Relaxed structures: CdHg3Se2Te2

In CdHg3Se2Te2, a fraction x of the Se atoms was replaced by S. Every composition used one cell of 8 atoms with 2 of these sites, and the atoms and the lattice relaxed.

CdHg3Se2Te2 (Cmm2), relaxed in LDA (CP2K):
{"group": "Cmm2", "cell": {"a": 8.872, "b": 8.875, "c": 6.268}, "sites": [["Cd", "2a", 0, 0, 0.9742], ["Hg", "2b", 0, 0.5, 0.9914], ["Hg", "4c", 0.25, 0.25, 0.5169], ["Se", "4e", 0, 0.2517, 0.7509], ["Te", "4d", 0.2462, 0, 0.2494]]}

CdHg3SeSTe2 (Cm), relaxed in LDA (CP2K):
{"group": "Cm", "cell": {"a": 8.79, "b": 8.78, "c": 6.201, "beta": 90.07}, "sites": [["Cd", "2a", 0.4931, 0.5, 0.0317], ["Hg", "2a", 0.0072, 0.5, 0.015], ["Hg", "4b", 0.2499, 0.2555, 0.477], ["S", "2a", 0.2482, 0.5, 0.2505], ["Se", "2a", 0.2514, 0, 0.2476], ["Te", "4b", 0.0001, 0.2462, 0.7506]]}

CdHg3S2Te2 (Cmm2), relaxed in LDA (CP2K):
{"group": "Cmm2", "cell": {"a": 8.691, "b": 8.7, "c": 6.14}, "sites": [["Cd", "2a", 0, 0, 0.9631], ["Hg", "2b", 0, 0.5, 0.9783], ["Hg", "4c", 0.25, 0.25, 0.5291], ["S", "4e", 0, 0.2513, 0.7508], ["Te", "4d", 0.2464, 0, 0.2494]]}
